Relaxed structures: Cs2LiFeCl6

The outermost plane of Cl on both faces of a (110) film of Cs2LiFeCl6 was replaced by F, Br or I. The film has 40 atoms in its cell. They relaxed, at the in-plane lattice that an earlier step gave it.

A (110) film of Cs2LiFeCl6, about 14 Å thick, spin-polarized, not the ground state, relaxed in PBEsol:
40
Lattice="7.0714 0 0 0 10.0005 0 0 0 26.9854" pbc="T T F"
Cl 1.854 0 6.528
Cl 5.217 0 6.528
Fe 3.536 0 7.996
Cl 3.536 2.506 8.139
Cl 3.536 7.494 8.139
Cs 0 2.363 8.202
Cs 0 7.638 8.202
Li 3.536 5 8.679
Cl 1.867 0 9.888
Cl 5.204 0 9.888
Cl 1.626 5 9.98
Cl 5.446 5 9.98
Li 0 0 11.49
Cs 3.536 2.469 11.679
Cl 0 2.612 11.732
Cl 0 7.388 11.732
Cs 3.536 7.532 11.679
Fe 0 5 11.808
Cl 1.71 5 13.384
Cl 5.361 5 13.384
Cl 1.826 0 13.602
Cl 5.246 0 13.602
Fe 3.536 0 15.178
Cl 3.536 2.388 15.253
Cs 0 2.531 15.306
Cs 0 7.469 15.306
Cl 3.536 7.613 15.253
Li 3.536 5 15.495
Cl 1.91 0 17.006
Cl 5.162 0 17.006
Cl 1.668 5 17.098
Cl 5.403 5 17.098
Li 0 0 18.306
Cl 0 2.494 18.846
Cs 3.536 2.638 18.784
Cs 3.536 7.363 18.784
Cl 0 7.507 18.846
Fe 0 5 18.989
Cl 1.681 5 20.458
Cl 5.39 5 20.458

A (110) film of Cs2LiFeCl6, about 14 Å thick, spin-polarized, not the ground state, relaxed in r2SCAN:
40
Lattice="7.0714 0 0 0 10.0005 0 0 0 26.9854" pbc="T T F"
Cl 1.853 0 6.342
Cl 5.218 0 6.342
Fe 3.536 0 7.837
Cs 0 2.417 8.012
Cl 3.536 2.532 7.976
Cl 3.536 7.468 7.976
Cs 0 7.584 8.012
Li 3.536 5 8.583
Cl 1.861 0 9.74
Cl 5.21 0 9.74
Cl 1.642 5 9.926
Cl 5.429 5 9.926
Li 0 0 11.332
Cs 3.536 2.454 11.644
Cs 3.536 7.547 11.644
Cl 0 2.594 11.673
Cl 0 7.407 11.673
Fe 0 5 11.754
Cl 1.703 5 13.357
Cl 5.369 5 13.357
Cl 1.833 0 13.628
Cl 5.239 0 13.628
Fe 3.536 0 15.231
Cl 3.536 2.406 15.313
Cs 0 2.546 15.341
Cs 0 7.454 15.341
Cl 3.536 7.594 15.313
Li 3.536 5 15.653
Cl 1.893 0 17.059
Cl 5.178 0 17.059
Cl 1.675 5 17.245
Cl 5.397 5 17.245
Li 0 0 18.402
Cl 0 2.468 19.009
Cs 3.536 2.584 18.974
Cs 3.536 7.417 18.974
Cl 0 7.533 19.009
Fe 0 5 19.148
Cl 1.682 5 20.643
Cl 5.389 5 20.643

A (110) film of Cs2LiFeCl6, about 14 Å thick, with F for the outermost Cl, spin-polarized, relaxed in PBEsol:
40
Lattice="7.0714 0 0 0 10.0005 0 0 0 26.9303" pbc="T T F"
F 2.051 0 7.026
F 5.021 0 7.026
Fe 3.536 0 8.11
Cs 0 2.157 8.071
Cl 3.536 2.499 8.089
Cl 3.536 7.502 8.089
Cs 0 7.843 8.071
Li 3.536 5 8.649
Cl 1.609 5 9.902
Cl 5.462 5 9.902
Cl 1.876 0 9.972
Cl 5.196 0 9.972
Li 0 0 11.588
Cs 3.536 2.494 11.673
Cl 0 2.619 11.672
Fe 0 5 11.72
Cl 0 7.381 11.672
Cs 3.536 7.507 11.673
Cl 1.706 5 13.32
Cl 5.366 5 13.32
Cl 1.83 0 13.611
Cl 5.242 0 13.611
Fe 3.536 0 15.21
Cl 3.536 2.381 15.258
Cs 0 2.506 15.257
Li 3.536 5 15.343
Cs 0 7.494 15.257
Cl 3.536 7.62 15.258
Cl 1.926 0 17.028
Cl 5.145 0 17.028
Cl 1.66 5 16.958
Cl 5.411 5 16.958
Li 0 0 18.281
Cl 0 2.502 18.841
Fe 0 5 18.821
Cl 0 7.499 18.841
Cs 3.536 2.843 18.859
Cs 3.536 7.158 18.859
F 1.485 5 19.904
F 5.586 5 19.904

A (110) film of Cs2LiFeCl6, about 14 Å thick, with F for the outermost Cl, spin-polarized, relaxed in r2SCAN:
40
Lattice="7.0714 0 0 0 10.0005 0 0 0 26.9303" pbc="T T F"
F 2.063 0 6.877
F 5.009 0 6.877
Cs 0 2.186 7.882
Cl 3.536 2.524 7.929
Cl 3.536 7.477 7.929
Cs 0 7.814 7.882
Fe 3.536 0 7.974
Li 3.536 5 8.558
Cl 1.867 0 9.842
Cl 5.205 0 9.842
Cl 1.624 5 9.852
Cl 5.447 5 9.852
Li 0 0 11.471
Cs 3.536 2.482 11.64
Cl 0 2.603 11.626
Cl 0 7.397 11.626
Cs 3.536 7.518 11.64
Fe 0 5 11.679
Cl 1.702 5 13.309
Cl 5.369 5 13.309
Cl 1.834 0 13.621
Cl 5.238 0 13.621
Fe 3.536 0 15.251
Cl 3.536 2.397 15.304
Cs 0 2.518 15.29
Cs 0 7.483 15.29
Cl 3.536 7.603 15.304
Li 3.536 5 15.459
Cl 1.911 0 17.078
Cl 5.16 0 17.078
Cl 1.669 5 17.088
Cl 5.403 5 17.088
Li 0 0 18.373
Cl 0 2.477 19.001
Cs 3.536 2.814 19.048
Fe 0 5 18.956
Cs 3.536 7.186 19.048
Cl 0 7.524 19.001
F 1.473 5 20.053
F 5.599 5 20.053

A (110) film of Cs2LiFeCl6, about 14 Å thick, with Br for the outermost Cl, spin-polarized, relaxed in PBEsol:
40
Lattice="7.0714 0 0 0 10.0005 0 0 0 26.9303" pbc="T T F"
Br 1.8 0 6.33
Br 5.271 0 6.33
Fe 3.536 0 7.978
Cl 3.536 2.51 8.103
Cl 3.536 7.491 8.103
Cs 0 2.425 8.231
Cs 0 7.575 8.231
Li 3.536 5 8.666
Cl 1.866 0 9.812
Cl 5.206 0 9.812
Cl 1.636 5 9.976
Cl 5.435 5 9.976
Li 0 0 11.53
Cs 3.536 2.47 11.661
Cl 0 2.606 11.715
Cl 0 7.395 11.715
Cs 3.536 7.531 11.661
Fe 0 5 11.799
Cl 1.712 5 13.383
Cl 5.36 5 13.383
Cl 1.824 0 13.548
Cl 5.247 0 13.548
Fe 3.536 0 15.132
Cl 3.536 2.394 15.215
Cl 3.536 7.606 15.215
Cs 0 2.53 15.269
Cs 0 7.47 15.269
Li 3.536 5 15.4
Cl 1.899 0 16.954
Cl 5.172 0 16.954
Cl 1.67 5 17.118
Cl 5.401 5 17.118
Li 0 0 18.264
Cs 3.536 2.575 18.699
Cs 3.536 7.426 18.699
Cl 0 2.491 18.828
Cl 0 7.51 18.828
Fe 0 5 18.952
Br 1.735 5 20.601
Br 5.336 5 20.601

A (110) film of Cs2LiFeCl6, about 14 Å thick, with Br for the outermost Cl, spin-polarized, relaxed in r2SCAN:
40
Lattice="7.0714 0 0 0 10.0005 0 0 0 26.9303" pbc="T T F"
Br 1.794 0 6.116
Br 5.277 0 6.116
Fe 3.536 0 7.771
Cl 3.536 2.535 7.939
Cl 3.536 7.466 7.939
Cs 0 2.465 8.012
Cs 0 7.536 8.012
Li 3.536 5 8.55
Cl 1.853 0 9.674
Cl 5.219 0 9.674
Cl 1.649 5 9.912
Cl 5.422 5 9.912
Li 0 0 11.264
Cs 3.536 2.445 11.608
Cs 3.536 7.555 11.608
Cl 0 2.592 11.652
Fe 0 5 11.739
Cl 0 7.409 11.652
Cl 1.704 5 13.336
Cl 5.368 5 13.336
Cl 1.832 0 13.594
Cl 5.239 0 13.594
Fe 3.536 0 15.191
Cl 3.536 2.409 15.278
Cs 0 2.555 15.322
Cs 0 7.445 15.322
Cl 3.536 7.592 15.278
Li 3.536 5 15.667
Cl 1.887 0 17.018
Cl 5.185 0 17.018
Cl 1.683 5 17.256
Cl 5.389 5 17.256
Li 0 0 18.38
Cs 3.536 2.536 18.918
Cs 3.536 7.465 18.918
Cl 0 2.465 18.991
Cl 0 7.535 18.991
Fe 0 5 19.159
Br 1.741 5 20.814
Br 5.33 5 20.814

A (110) film of Cs2LiFeCl6, about 14 Å thick, with I for the outermost Cl, spin-polarized, relaxed in PBEsol:
40
Lattice="7.0714 0 0 0 10.0005 0 0 0 26.9303" pbc="T T F"
I 1.771 0 6.003
I 5.301 0 6.003
Fe 3.536 0 8.083
Cl 3.536 2.488 8.09
Cl 3.536 7.512 8.09
Cs 0 2.489 8.266
Cs 0 7.512 8.266
Li 3.536 5 8.678
Cl 1.831 0 9.752
Cl 5.24 0 9.752
Cl 1.652 5 9.98
Cl 5.42 5 9.98
Li 0 0 11.707
Cs 3.536 2.476 11.677
Cl 0 2.603 11.715
Cl 0 7.397 11.715
Cs 3.536 7.525 11.677
Fe 0 5 11.803
Cl 1.718 5 13.415
Cl 5.353 5 13.415
Cl 1.818 0 13.515
Cl 5.254 0 13.515
Fe 3.536 0 15.128
Cl 3.536 2.397 15.215
Li 3.536 5 15.223
Cl 3.536 7.604 15.215
Cs 0 2.525 15.254
Cs 0 7.476 15.254
Cl 1.884 0 16.95
Cl 5.187 0 16.95
Cl 1.705 5 17.179
Cl 5.367 5 17.179
Li 0 0 18.252
Cs 3.536 2.512 18.664
Cs 3.536 7.489 18.664
Cl 0 2.512 18.841
Fe 0 5 18.847
Cl 0 7.489 18.841
I 1.765 5 20.927
I 5.307 5 20.927

A (110) film of Cs2LiFeCl6, about 14 Å thick, with I for the outermost Cl, spin-polarized, relaxed in r2SCAN:
40
Lattice="7.0714 0 0 0 10.0005 0 0 0 26.9303" pbc="T T F"
I 1.779 0 5.753
I 5.293 0 5.753
Fe 3.536 0 7.897
Cl 3.536 2.502 7.886
Cl 3.536 7.498 7.886
Cs 0 2.533 8.078
Cs 0 7.467 8.078
Li 3.536 5 8.559
Cl 1.836 0 9.551
Cl 5.235 0 9.551
Cl 1.679 5 9.889
Cl 5.392 5 9.889
Cs 3.536 2.458 11.627
Cl 0 2.584 11.635
Cl 0 7.417 11.635
Cs 3.536 7.543 11.627
Fe 0 5 11.719
Li 0 0 11.875
Cl 1.723 5 13.402
Cl 5.349 5 13.402
Cl 1.813 0 13.528
Cl 5.258 0 13.528
Li 3.536 5 15.055
Fe 3.536 0 15.211
Cl 3.536 2.416 15.295
Cs 0 2.542 15.303
Cs 0 7.458 15.303
Cl 3.536 7.584 15.295
Cl 1.856 0 17.041
Cl 5.215 0 17.041
Cl 1.699 5 17.379
Cl 5.372 5 17.379
Li 0 0 18.371
Cs 3.536 2.467 18.852
Cs 3.536 7.533 18.852
Cl 0 2.498 19.045
Fe 0 5 19.033
Cl 0 7.503 19.045
I 1.757 5 21.177
I 5.314 5 21.177
